Relaxed structures: Ca3PdNi

Films of Ca3PdNi with (010) faces were cut to different thicknesses. Each has the bulk's composition, and bare surfaces. Indices refer to the conventional cell of the ordered crystal (P21/m). The in-plane lattice was held at the bulk's, and all atoms relaxed.

Ca3PdNi (P21/m), relaxed in PBEsol (VASP):
{"group": "P2_1/m", "cell": {"a": 7.817, "b": 4.15, "c": 8.079, "beta": 113.09}, "sites": [["Ca", "2e", 0.0842, 0.75, 0.224], ["Ca", "2e", 0.3099, 0.75, 0.917], ["Ca", "2e", 0.3597, 0.25, 0.5865], ["Ni", "2e", 0.039, 0.75, 0.5559], ["Pd", "2e", 0.35, 0.25, 0.1871]]}

Ca3PdNi (P21/m), relaxed in optB88-vdW (SIESTA):
{"group": "P2_1/m", "cell": {"a": 7.845, "b": 4.158, "c": 8.105, "beta": 112.83}, "sites": [["Ca", "2e", 0.0811, 0.75, 0.2224], ["Ca", "2e", 0.3105, 0.75, 0.9186], ["Ca", "2e", 0.3589, 0.25, 0.587], ["Ni", "2e", 0.042, 0.75, 0.5594], ["Pd", "2e", 0.3483, 0.25, 0.1871]]}

The (010) surface of Ca3PdNi (P21/m), 4.2 Å film, relaxed in r2SCAN (VASP):
10
Lattice="8.1905 0.0015 0 -3.1352 7.2942 0 0 0 15.0786" pbc="T T F"
Ca -1.037 4.441 6.027
Ca 3.301 2.349 6.52
Ca 6.622 0.165 6.572
Ni 0.564 6.658 6.734
Pd 0.375 2.399 7.527
Pd 4.68 4.897 7.552
Ni 4.491 0.638 8.344
Ca -1.566 7.13 8.507
Ca 1.754 4.946 8.558
Ca 6.092 2.855 9.052

The (010) surface of Ca3PdNi (P21/m), 4.2 Å film, relaxed in PBEsol (VASP):
10
Lattice="8.0791 0.0159 0 -3.0798 7.1842 0 0 0 15.0786" pbc="T T F"
Ca -1.021 4.374 6.034
Ca 3.258 2.321 6.529
Ca 6.53 0.181 6.582
Ni 0.566 6.551 6.728
Pd 0.378 2.365 7.526
Pd 4.622 4.835 7.553
Ni 4.433 0.65 8.35
Ca 1.742 4.879 8.55
Ca -1.531 7.019 8.497
Ca 6.02 2.826 9.044

The (010) surface of Ca3PdNi (P21/m), 4.2 Å film, relaxed in optB88-vdW (SIESTA):
10
Lattice="8.1045 0.0326 0 -3.0746 7.2165 0 0 0 15.0786" pbc="T T F"
Ca -1.021 4.407 6.036
Ca 6.543 0.196 6.59
Ca 3.299 2.344 6.554
Ni 0.542 6.568 6.749
Pd 0.392 2.364 7.507
Pd 4.638 4.885 7.572
Ni 4.488 0.681 8.33
Ca 1.73 4.905 8.525
Ca -1.513 7.053 8.489
Ca 6.051 2.842 9.042

The (010) surface of Ca3PdNi (P21/m), 6.2 Å film, relaxed in r2SCAN (VASP):
15
Lattice="8.1905 0.0015 0 -3.1352 7.2942 0 0 0 17.1573" pbc="T T F"
Ca -0.546 4.624 5.637
Ca 3.186 2.443 6.556
Ca 3.461 7.171 6.578
Ni 0.61 6.919 6.718
Pd 0.377 2.363 7.223
Ni 4.459 0.608 8.579
Ca 6.135 2.956 8.579
Ca 1.41 4.906 8.579
Pd 4.296 5.064 8.579
Ca -1.596 7.101 8.579
Pd 0.377 2.363 9.934
Ni 0.61 6.919 10.439
Ca 3.186 2.443 10.601
Ca 3.461 7.171 10.58
Ca -0.546 4.624 11.52

The (010) surface of Ca3PdNi (P21/m), 6.2 Å film, relaxed in PBEsol (VASP):
15
Lattice="8.0791 0.0159 0 -3.0798 7.1842 0 0 0 17.1573" pbc="T T F"
Ca -0.54 4.543 5.661
Ca 3.171 2.446 6.608
Ca 3.425 7.078 6.613
Ni 0.597 6.815 6.711
Pd 0.388 2.313 7.225
Ni 4.413 0.621 8.579
Ca 6.081 2.929 8.579
Ca 1.366 4.843 8.579
Pd 4.221 4.982 8.579
Ca -1.555 6.994 8.579
Pd 0.388 2.313 9.932
Ni 0.597 6.815 10.446
Ca 3.171 2.446 10.549
Ca 3.425 7.078 10.544
Ca -0.54 4.543 11.496

The (010) surface of Ca3PdNi (P21/m), 6.2 Å film, relaxed in optB88-vdW (SIESTA):
15
Lattice="8.1045 0.0326 0 -3.0746 7.2165 0 0 0 17.1573" pbc="T T F"
Ca -0.542 4.637 5.656
Ca 3.235 2.458 6.628
Ca 3.402 7.101 6.619
Ni 0.577 6.816 6.774
Pd 0.41 2.313 7.153
Ni 4.478 0.688 8.579
Ca 6.167 2.968 8.579
Ca 1.368 4.823 8.579
Pd 4.239 4.999 8.579
Ca -1.582 7.049 8.579
Pd 0.41 2.313 10.004
Ni 0.577 6.816 10.383
Ca 3.235 2.458 10.53
Ca 3.402 7.101 10.538
Ca -0.542 4.637 11.501

The (010) surface of Ca3PdNi (P21/m), 8.3 Å film, relaxed in r2SCAN (VASP):
20
Lattice="8.1905 0.0015 0 -3.1352 7.2942 0 0 0 19.2359" pbc="T T F"
Ca -1.113 4.839 6.018
Ca 3.59 2.479 6.516
Ca 3.472 6.872 6.457
Pd 0.533 2.414 6.691
Ni 0.669 6.922 6.761
Pd 4.828 4.833 8.182
Ca 1.567 0.343 8.522
Ca 6.623 2.389 8.537
Ca 1.405 4.724 8.584
Ni 4.551 0.42 8.669
Ni 0.504 6.876 10.567
Ca 3.65 2.571 10.652
Ca -1.568 4.906 10.699
Ca 3.488 6.953 10.714
Pd 0.227 2.462 11.054
Ni 4.386 0.373 12.475
Pd 4.522 4.881 12.545
Ca 1.465 4.817 12.72
Ca 1.583 0.423 12.778
Ca 6.169 2.457 13.218

The (010) surface of Ca3PdNi (P21/m), 8.3 Å film, relaxed in PBEsol (VASP):
20
Lattice="8.0791 0.0159 0 -3.0798 7.1842 0 0 0 19.2359" pbc="T T F"
Ca -1.127 4.769 6.074
Ca 3.422 6.805 6.508
Ca 3.53 2.444 6.569
Pd 0.511 2.368 6.714
Ni 0.628 6.799 6.787
Pd 4.721 4.779 8.238
Ca 1.536 0.346 8.557
Ca 6.531 2.377 8.558
Ca 1.392 4.654 8.6
Ni 4.504 0.445 8.672
Ca 3.607 2.546 10.636
Ni 0.496 6.755 10.564
Ca -1.532 4.823 10.678
Ca 3.464 6.854 10.678
Pd 0.278 2.421 10.998
Ni 4.372 0.401 12.449
Pd 4.488 4.832 12.522
Ca 1.577 0.395 12.728
Ca 1.469 4.756 12.667
Ca 6.126 2.431 13.162

The (010) surface of Ca3PdNi (P21/m), 8.3 Å film, relaxed in optB88-vdW (SIESTA):
20
Lattice="8.1045 0.0326 0 -3.0746 7.2165 0 0 0 19.2359" pbc="T T F"
Ca -1.123 4.843 6.079
Ca 3.395 6.85 6.53
Ca 3.559 2.447 6.605
Pd 0.52 2.365 6.658
Ni 0.606 6.815 6.861
Pd 4.723 4.824 8.265
Ca 6.579 2.42 8.545
Ca 1.516 0.355 8.572
Ca 1.394 4.666 8.606
Ni 4.56 0.51 8.694
Ni 0.47 6.739 10.542
Ca 3.636 2.583 10.63
Ca -1.549 4.829 10.691
Ca 3.514 6.894 10.663
Pd 0.307 2.425 10.971
Ni 4.424 0.434 12.375
Ca 1.471 4.802 12.631
Pd 4.51 4.884 12.578
Ca 1.635 0.4 12.706
Ca 6.153 2.406 13.157
